Relaxed structures: Cd4S2SeTe

In Cd4S2SeTe, every Cd atom was replaced by Mg, Zn or Hg. Each began in the structure of Cd4S2SeTe, and the atoms and the lattice relaxed within its symmetry.

Cd4S2SeTe (P3m1), relaxed in PBE (VASP):
{"group": "P3m1", "cell": {"a": 4.363, "c": 14.276}, "sites": [["Cd", "1a", 0, 0, 0.2634], ["Cd", "1a", 0, 0, 0.7462], ["Cd", "1c", "2/3", "1/3", 0.5144], ["Cd", "1c", "2/3", "1/3", 0.9784], ["S", "1a", 0, 0, 0.9269], ["S", "1c", "2/3", "1/3", 0.6947], ["Se", "1a", 0, 0, 0.4505], ["Te", "1c", "2/3", "1/3", 0.1794]]}

Mg4S2SeTe (P3m1), relaxed in PBE (VASP):
{"group": "P3m1", "cell": {"a": 4.237, "c": 13.663}, "sites": [["Mg", "1a", 0, 0, 0.2648], ["Mg", "1a", 0, 0, 0.7449], ["Mg", "1c", "2/3", "1/3", 0.5168], ["Mg", "1c", "2/3", "1/3", 0.9717], ["S", "1a", 0, 0, 0.9249], ["S", "1c", "2/3", "1/3", 0.697], ["Se", "1a", 0, 0, 0.4554], ["Te", "1c", "2/3", "1/3", 0.1785]]}

Mg4S2SeTe (P3m1), relaxed in r2SCAN (VASP):
{"group": "P3m1", "cell": {"a": 4.206, "c": 13.571}, "sites": [["Mg", "1a", 0, 0, 0.265], ["Mg", "1a", 0, 0, 0.745], ["Mg", "1c", "2/3", "1/3", 0.5163], ["Mg", "1c", "2/3", "1/3", 0.9722], ["S", "1a", 0, 0, 0.925], ["S", "1c", "2/3", "1/3", 0.6966], ["Se", "1a", 0, 0, 0.4552], ["Te", "1c", "2/3", "1/3", 0.1787]]}

Zn4S2SeTe (P3m1), relaxed in PBE (VASP):
{"group": "P3m1", "cell": {"a": 4.032, "c": 13.231}, "sites": [["S", "1a", 0, 0, 0.9258], ["S", "1c", "2/3", "1/3", 0.6934], ["Se", "1a", 0, 0, 0.4502], ["Te", "1c", "2/3", "1/3", 0.1804], ["Zn", "1a", 0, 0, 0.2638], ["Zn", "1a", 0, 0, 0.7468], ["Zn", "1c", "2/3", "1/3", 0.5148], ["Zn", "1c", "2/3", "1/3", 0.9787]]}

Zn4S2SeTe (P3m1), relaxed in r2SCAN (VASP):
{"group": "P3m1", "cell": {"a": 3.987, "c": 13.081}, "sites": [["S", "1a", 0, 0, 0.9258], ["S", "1c", "2/3", "1/3", 0.6934], ["Se", "1a", 0, 0, 0.4502], ["Te", "1c", "2/3", "1/3", 0.1805], ["Zn", "1a", 0, 0, 0.264], ["Zn", "1a", 0, 0, 0.7467], ["Zn", "1c", "2/3", "1/3", 0.5146], ["Zn", "1c", "2/3", "1/3", 0.9787]]}

Hg4S2SeTe (P3m1), relaxed in PBE (VASP) (doubtful):
{"group": "P3m1", "cell": {"a": 4.406, "c": 14.448}, "sites": [["Hg", "1a", 0, 0, 0.2629], ["Hg", "1a", 0, 0, 0.7465], ["Hg", "1c", "2/3", "1/3", 0.5137], ["Hg", "1c", "2/3", "1/3", 0.9809], ["S", "1a", 0, 0, 0.9273], ["S", "1c", "2/3", "1/3", 0.6937], ["Se", "1a", 0, 0, 0.4489], ["Te", "1c", "2/3", "1/3", 0.1801]]}

Hg4S2SeTe (P3m1), relaxed in r2SCAN (VASP):
{"group": "P3m1", "cell": {"a": 4.356, "c": 14.275}, "sites": [["Hg", "1a", 0, 0, 0.2632], ["Hg", "1a", 0, 0, 0.7461], ["Hg", "1c", "2/3", "1/3", 0.5138], ["Hg", "1c", "2/3", "1/3", 0.9805], ["S", "1a", 0, 0, 0.9273], ["S", "1c", "2/3", "1/3", 0.6941], ["Se", "1a", 0, 0, 0.4492], ["Te", "1c", "2/3", "1/3", 0.1799]]}

Hg4S2SeTe (P3m1), held on the lattice of Cd4S2SeTe, relaxed in PBE (VASP):
{"group": "P3m1", "cell": {"a": 4.363, "c": 14.276}, "sites": [["Hg", "1a", 0, 0, 0.2631], ["Hg", "1a", 0, 0, 0.7461], ["Hg", "1c", "2/3", "1/3", 0.5139], ["Hg", "1c", "2/3", "1/3", 0.9802], ["S", "1a", 0, 0, 0.9275], ["S", "1c", "2/3", "1/3", 0.6944], ["Se", "1a", 0, 0, 0.4493], ["Te", "1c", "2/3", "1/3", 0.1796]]}

Hg4S2SeTe (P3m1), held on the lattice of Cd4S2SeTe, relaxed in r2SCAN (VASP):
{"group": "P3m1", "cell": {"a": 4.328, "c": 14.112}, "sites": [["Hg", "1a", 0, 0, 0.2632], ["Hg", "1a", 0, 0, 0.7455], ["Hg", "1c", "2/3", "1/3", 0.5137], ["Hg", "1c", "2/3", "1/3", 0.9797], ["S", "1a", 0, 0, 0.9277], ["S", "1c", "2/3", "1/3", 0.6949], ["Se", "1a", 0, 0, 0.4497], ["Te", "1c", "2/3", "1/3", 0.1797]]}
